Mg2MoO5 (Cmcm)

This crystal was built from Mg2WO5 (Cmcm) by replacing W by Mo.

VASP relaxed the cell in r2SCAN, with PBE PAW potentials (O, Mg, Mo_sv), a 520 eV cutoff, Gaussian smearing of 0.02 eV. That geometry also served for the hybrid HSE06 (VASP). A copy was also relaxed with PBEsol (GPAW) and the machine-learned potential PET-OMat-S.

Computing times, on virtual CPUs of a shared Intel Xeon server
Method | k-points | One run
r2SCAN (VASP) | 7×7×3 | not given
PBEsol (GPAW) | 7×7×3 | 3.4 min on 8 CPUs
SCAN (GPAW) | 7×7×3 | 19 min on 8 CPUs
HSE06 (VASP) | 4×4×2 | not given
RS-DDH (VASP) | 4×4×2 | not given
HSE06+BSE (VASP) | 7×7×3 | not given
PET-OMat-S | n/a | under 1 s on 1 CPU
One run is the wall time to compute the 16-atom cell from scratch, at fixed geometry with those k-points, plus any analysis of its bands, orbitals and charges, which differs between methods. One run of RS-DDH (VASP) leaves out the run for its permittivity. The time of a method with +BSE in its name includes its semilocal bands and screening, but not the run whose gap it borrows.

Optical values are for the mean permittivity over polarisations, from direct transitions, broadened by 0.1 eV or more, and lack excitons, local fields and phonons. They have a k-mesh of their own (12×12×6), which can leave them a few per cent off. For HSE06 they come from the transitions of r2SCAN, all moved by the difference between the direct gaps, which can jump by a few tenths of an eV where that gap changes its k-point or its bands. The onset of absorption is not the band gap. In tests on known crystals, it was typically 23% too low in PBEsol and 8% too low in r2SCAN, but 9% too high with the hybrid HSE06. In tests on transparent crystals, the index at 589 nm was typically 11% too high in PBEsol and 6% too high in r2SCAN, and 3 or 4% off with the hybrid HSE06. In tests on known crystals, the index and extinction at 193 nm were typically 0.1 off, and at times 0.6. A method whose gap is too narrow can find absorption in a crystal that is really transparent at that wavelength.

Orthorhombic, Cmcm (No. 63), with a = 3.827 Å, b = 9.966 Å, c = 9.901 Å
O 4c (0, 0.724, 1/4), 8f (0, 0.046, 0.125), 8f (0, 0.302, 0.092)
Mg 8f (0, 0.145, 0.560)
Mo 4c (0, 0.181, 1/4)

Mg has 6 O at 2.00 to 2.29 Å; Mo has 6 O at 1.83 to 1.97 Å.

Property | r2SCAN | HSE06 | PBEsol | PET-OMat-S
Band gap (eV) | 2.05 | 3.08 | 1.74 | n/a
Formation energy (eV/atom) | −2.573 | n/a | −2.357 | n/a
Volume per atom (Å³) | 11.80 | n/a | 11.88 | 12.29
Onset of strong absorption (10 per μm), in eV | 3.11 | 4.10 | 2.82 | n/a
Reflectance at 589 nm (%) | 17.9 | 14.2 | 19.1 | n/a
Refractive index at 589 nm | 2.47 | 2.21 | 2.55 | n/a
Extinction coefficient at 193 nm | 0.60 | 0.95 | 0.43 | n/a
Harmonic-mean electron mass (m_e) | 1.392 | n/a | n/a | n/a

In r2SCAN the gap is indirect; the valence edge is mainly O p; the conduction edge is mainly Mo d and O p. The hybrid RS-DDH in the program VASP disagrees on the extinction coefficient at 193 nm, giving 1.50. Excitons were added by the Bethe-Salpeter equation (HSE06+BSE, in VASP), on r2SCAN bands moved rigidly to the gap of HSE06. In tests, such excitons' binding energies lay 10 to 90% above those of published calculations. The ions are held still. In a polar crystal their screening weakens the real binding, at times severalfold if it is well under 1 eV. HSE06's gap is often 1 to 3 eV too narrow in a wide-gap crystal, and about 1 eV in a thin film, which puts the excitons too low by as much, and an index up to 15% too high. In HSE06+BSE, the lowest direct exciton's binding energy is 1.36 eV and the lowest bright exciton's energy is 2.67 eV. The binding energy counts from the smallest direct gap, and that exciton is dark or weak.

At 0 K, PET-OMat-S finds it unstable, with imaginary vibration at the zone centre (down to 120i cm⁻¹).